Relaxed structures: LiLuS2

In LiLuS2, every Li atom was replaced by Na or Cu. Each began in the structure of LiLuS2, and the atoms and the lattice relaxed within its symmetry.

LiLuS2 (R-3m), relaxed in r2SCAN (VASP):
{"group": "R-3m", "cell": {"a": 3.818, "c": 18.375}, "sites": [["Li", "3a", 0, 0, 0], ["Lu", "3b", 0, 0, 0.5], ["S", "6c", 0, 0, 0.2492]]}

LiLuS2 (R-3m), relaxed in vdW-DF2 (SIESTA):
{"group": "R-3m", "cell": {"a": 3.912, "c": 18.88}, "sites": [["Li", "3a", 0, 0, 0], ["Lu", "3b", 0, 0, 0.5], ["S", "6c", 0, 0, 0.2487]]}

NaLuS2 (R-3m), relaxed in PBEsol (VASP):
{"group": "R-3m", "cell": {"a": 3.852, "c": 19.762}, "sites": [["Lu", "3b", 0, 0, 0.5], ["Na", "3a", 0, 0, 0], ["S", "6c", 0, 0, 0.2414]]}

NaLuS2 (R-3m), relaxed in vdW-DF2 (SIESTA):
{"group": "R-3m", "cell": {"a": 3.982, "c": 20.21}, "sites": [["Lu", "3b", 0, 0, 0.5], ["Na", "3a", 0, 0, 0], ["S", "6c", 0, 0, 0.2417]]}

CuLuS2 (R-3m), unstable to distortion according to a learned potential, relaxed in PBEsol (VASP):
{"group": "R-3m", "cell": {"a": 3.781, "c": 16.978}, "sites": [["Cu", "3a", 0, 0, 0], ["Lu", "3b", 0, 0, 0.5], ["S", "6c", 0, 0, 0.2557]]}

CuLuS2 (R-3m), unstable to distortion according to a learned potential, relaxed in r2SCAN (VASP):
{"group": "R-3m", "cell": {"a": 3.819, "c": 17.354}, "sites": [["Cu", "3a", 0, 0, 0], ["Lu", "3b", 0, 0, 0.5], ["S", "6c", 0, 0, 0.254]]}

CuLuS2 (R-3m), unstable to distortion according to a learned potential, relaxed in vdW-DF2 (SIESTA):
{"group": "R-3m", "cell": {"a": 3.952, "c": 18.181}, "sites": [["Cu", "3a", 0, 0, 0], ["Lu", "3b", 0, 0, 0.5], ["S", "6c", 0, 0, 0.2506]]}
